Relaxed structures: K2CdAsH

In K2CdAsH, one Cd atom in 8 was replaced by Ga or In. All runs used one cell of 40 atoms, in which the atoms and the lattice relaxed.

K2CdAsH (P21/m), relaxed in r2SCAN:
{"group": "P2_1/m", "cell": {"a": 7.322, "b": 4.544, "c": 8.055, "beta": 107.66}, "sites": [["As", "2e", 0.3624, 0.25, 0.6687], ["Cd", "2e", 0.4339, 0.25, 0.3353], ["H", "2e", 0.1774, 0.25, 0.1666], ["K", "2e", 0.1125, 0.75, 0.3686], ["K", "2e", 0.2656, 0.75, 0.9547]]}

K2CdAsH (P21/m), relaxed in PBEsol:
{"group": "P2_1/m", "cell": {"a": 7.28, "b": 4.498, "c": 7.971, "beta": 107.73}, "sites": [["As", "2e", 0.3613, 0.25, 0.6681], ["Cd", "2e", 0.4333, 0.25, 0.3355], ["H", "2e", 0.1786, 0.25, 0.1657], ["K", "2e", 0.1123, 0.75, 0.3687], ["K", "2e", 0.2674, 0.75, 0.9551]]}

K2CdAsH (P21/m), relaxed in r2SCAN+D3(BJ):
{"group": "P2_1/m", "cell": {"a": 7.25, "b": 4.519, "c": 7.93, "beta": 108.36}, "sites": [["As", "2e", 0.3613, 0.25, 0.6684], ["Cd", "2e", 0.4323, 0.25, 0.3327], ["H", "2e", 0.173, 0.25, 0.1587], ["K", "2e", 0.1095, 0.75, 0.363], ["K", "2e", 0.2623, 0.75, 0.9518]]}

Ga substituting for Cd in K2CdAsH (P21/m), 1 in 8, spin-polarized, relaxed in r2SCAN:
40
Lattice="4.9026 0 7.7089 -7.2986 9.1421 -0.0464 -7.2986 -9.1421 -0.0464" pbc="T T T"
K -9.349 -3.421 0.295
K -9.333 1.13 0.3
K -2.051 1.136 0.341
K -9.333 5.727 0.3
H -6.394 -8.012 1.245
H -6.394 -3.416 1.245
H -6.402 1.152 1.267
H -6.402 5.705 1.267
Cd -4.927 -8.054 2.517
Cd -4.927 -3.373 2.517
As -10.724 -1.163 2.468
As -3.425 -1.123 2.514
As -3.42 3.428 2.517
As -3.504 -5.714 2.614
Cd -4.928 1.157 2.564
Cd -4.928 5.7 2.564
K -7.328 -5.714 2.74
K -7.356 -1.13 2.81
K -7.368 3.428 2.813
K -0.057 -1.156 2.856
K -9.681 1.169 4.818
K -2.315 1.159 4.826
K -2.315 5.697 4.826
Ga -4.821 -5.714 4.93
K -2.382 -3.454 4.865
As -6.168 -3.516 5.104
Cd -4.754 -1.131 5.072
As -6.262 1.14 5.124
Cd -4.762 3.428 5.081
As -6.262 5.717 5.124
Cd -4.754 7.988 5.072
As 1.131 1.231 5.15
H -3.566 -5.714 6.137
H -3.285 -1.14 6.368
H -3.287 3.428 6.384
H -3.285 7.996 6.368
K -7.64 -1.169 7.282
K -0.341 -1.116 7.328
K -0.328 3.428 7.348
K -0.268 -5.714 7.362

Ga substituting for Cd in K2CdAsH (P21/m), 1 in 8, spin-polarized, relaxed in PBEsol:
40
Lattice="4.8944 0 7.6432 -7.2742 9.0251 -0.0538 -7.2742 -9.0251 -0.0538" pbc="T T T"
K -9.332 -3.38 0.276
K -9.315 1.115 0.278
K -2.057 1.124 0.33
K -9.315 5.653 0.278
H -6.354 -7.915 1.231
H -6.354 -3.366 1.231
H -6.361 1.133 1.25
H -6.361 5.635 1.25
As -10.669 -1.147 2.436
Cd -4.908 -7.952 2.492
Cd -4.908 -3.33 2.492
As -3.395 -1.11 2.49
Cd -4.909 1.139 2.54
As -3.397 3.384 2.492
Cd -4.909 5.63 2.54
As -3.478 -5.641 2.583
K -7.305 -5.641 2.699
K -7.332 -1.115 2.776
K -0.058 -1.141 2.83
K -7.339 3.384 2.78
K -2.365 -3.417 4.82
K -2.302 1.146 4.778
K -9.639 1.161 4.766
K -2.302 5.623 4.778
Ga -4.8 -5.641 4.875
As -6.157 -3.474 5.05
Cd -4.728 -1.122 5.012
Cd -4.74 3.384 5.021
Cd -4.728 7.891 5.012
As -6.247 1.121 5.066
As 1.117 1.218 5.104
As -6.247 5.647 5.066
H -3.55 -5.641 6.087
H -3.287 -1.131 6.305
H -3.289 3.384 6.32
H -3.287 7.899 6.305
K -7.59 -1.153 7.214
K -0.244 -5.641 7.3
K -0.316 -1.103 7.268
K -0.315 3.384 7.293

Ga substituting for Cd in K2CdAsH (P21/m), 1 in 8, spin-polarized, relaxed in r2SCAN+D3(BJ):
40
Lattice="4.773 0 7.4995 -7.1882 9.149 0.0073 -7.1882 -9.149 0.0073" pbc="T T T"
K -9.191 -3.419 0.388
K -9.183 1.14 0.394
K -2.003 1.132 0.38
K -9.183 5.722 0.394
H -6.339 -8.003 1.181
H -6.339 -3.433 1.181
H -6.33 1.159 1.211
H -6.33 5.703 1.211
Cd -4.882 -8.06 2.469
Cd -4.882 -3.376 2.469
As -10.587 -1.163 2.492
As -3.399 -1.125 2.485
Cd -4.878 1.163 2.521
As -3.377 3.431 2.49
Cd -4.878 5.699 2.521
As -3.473 -5.718 2.59
K -7.246 -5.718 2.714
K -0.08 -1.164 2.731
K -7.268 -1.124 2.738
K -7.287 3.431 2.746
K -2.373 -3.437 4.814
K -9.562 1.15 4.821
K -2.303 1.159 4.791
K -2.303 5.703 4.791
Ga -4.779 -5.718 4.874
As -6.096 -3.51 5.032
Cd -4.719 -1.121 5.023
As 1.092 1.222 5.025
Cd -4.722 3.431 5.032
Cd -4.719 7.983 5.023
As -6.208 1.147 5.053
As -6.208 5.714 5.053
H -3.517 -5.718 6.082
H -3.255 -1.129 6.322
H -3.257 3.431 6.338
H -3.255 7.99 6.322
K -7.595 -1.18 7.14
K -0.407 -1.107 7.132
K -0.366 -5.718 7.16
K -0.382 3.431 7.15

In substituting for Cd in K2CdAsH (P21/m), 1 in 8, relaxed in r2SCAN:
40
Lattice="4.8761 0 7.6752 -7.2972 9.2363 -0.0217 -7.2972 -9.2363 -0.0217" pbc="T T T"
K -9.356 -3.434 0.341
K -9.345 1.154 0.33
K -9.345 5.773 0.33
K -2.059 1.124 0.363
H -6.411 -8.098 1.262
H -6.411 -3.448 1.262
H -6.414 1.172 1.266
H -6.414 5.755 1.266
Cd -4.946 -8.137 2.538
Cd -4.946 -3.408 2.538
As -10.754 -1.17 2.497
As -3.457 -1.139 2.518
As -3.439 3.464 2.505
As -3.498 -5.773 2.568
Cd -4.94 1.175 2.558
Cd -4.94 5.753 2.558
K -7.358 -5.773 2.729
K -0.065 -1.192 2.807
K -7.362 -1.117 2.785
K -7.371 3.464 2.827
K -2.357 -3.428 4.845
K -9.655 1.119 4.823
K -2.345 1.173 4.82
K -2.345 5.754 4.82
In -4.828 -5.773 5.048
As -6.241 -3.414 5.118
Cd -4.771 -1.103 5.076
As 1.056 1.105 5.14
As -6.26 1.171 5.12
Cd -4.775 3.464 5.088
As -6.26 5.756 5.12
Cd -4.771 8.03 5.076
H -3.297 -5.773 6.35
H -3.306 -1.134 6.373
H -3.288 3.464 6.377
H -3.306 8.061 6.373
K -0.343 -5.773 7.304
K -7.671 -1.156 7.283
K -0.374 -1.153 7.305
K -0.396 3.464 7.326

In substituting for Cd in K2CdAsH (P21/m), 1 in 8, relaxed in PBEsol:
40
Lattice="4.8583 0 7.5985 -7.2675 9.1272 -0.0234 -7.2675 -9.1272 -0.0234" pbc="T T T"
K -9.333 -3.391 0.335
K -9.319 1.14 0.319
K -9.319 5.705 0.319
K -2.065 1.109 0.358
H -6.373 -8 1.245
H -6.373 -3.409 1.245
H -6.374 1.157 1.249
H -6.374 5.689 1.249
Cd -4.927 -8.036 2.512
As -3.467 -5.704 2.534
Cd -4.927 -3.373 2.512
As -10.7 -1.154 2.472
As -3.432 -1.128 2.495
Cd -4.922 1.158 2.534
As -3.417 3.423 2.479
Cd -4.922 5.687 2.534
K -7.334 -5.704 2.696
K -0.066 -1.176 2.778
K -7.333 -1.106 2.755
K -7.34 3.423 2.797
K -2.342 -3.39 4.795
K -9.61 1.108 4.771
K -2.334 1.159 4.77
K -2.334 5.686 4.77
In -4.804 -5.704 4.993
Cd -4.744 -1.095 5.019
Cd -4.75 3.423 5.03
Cd -4.744 7.941 5.019
As -6.226 -3.377 5.063
As 1.041 1.095 5.086
As -6.242 1.153 5.064
As -6.242 5.692 5.064
H -3.298 -5.704 6.3
H -3.305 -1.126 6.311
H -3.284 3.423 6.311
H -3.305 7.971 6.311
K -0.326 -5.704 7.232
K -7.625 -1.141 7.213
K -0.357 -1.141 7.236
K -0.388 3.423 7.259

In substituting for Cd in K2CdAsH (P21/m), 1 in 8, relaxed in r2SCAN+D3(BJ):
40
Lattice="4.7938 0 7.5017 -7.2314 9.1819 0.0152 -7.2314 -9.1819 0.0152" pbc="T T T"
K -9.255 -3.417 0.4
K -2.024 1.121 0.385
K -9.25 1.152 0.392
K -9.25 5.734 0.392
H -6.369 -8.048 1.209
H -6.369 -3.429 1.209
H -6.371 1.165 1.212
H -6.371 5.721 1.212
Cd -4.919 -8.088 2.495
As -3.469 -5.739 2.54
Cd -4.919 -3.389 2.495
As -10.661 -1.163 2.503
As -3.429 -1.133 2.488
Cd -4.912 1.167 2.513
As -3.412 3.443 2.476
Cd -4.912 5.72 2.513
K -7.312 -5.739 2.676
K -0.087 -1.186 2.707
K -7.319 -1.11 2.722
K -7.327 3.443 2.765
K -2.351 -3.409 4.805
K -9.582 1.113 4.82
K -2.342 1.165 4.782
K -2.342 5.722 4.782
In -4.804 -5.739 5.002
As -6.223 -3.392 5.045
Cd -4.749 -1.098 5.019
As 1.009 1.097 5.03
As -6.239 1.163 5.048
Cd -4.753 3.443 5.03
As -6.239 5.723 5.048
Cd -4.749 7.985 5.019
H -3.277 -5.739 6.309
H -3.301 -1.129 6.326
H -3.284 3.443 6.331
H -3.301 8.016 6.326
K -0.392 -5.739 7.147
K -0.423 -1.146 7.145
K -7.655 -1.15 7.16
K -0.444 3.443 7.163
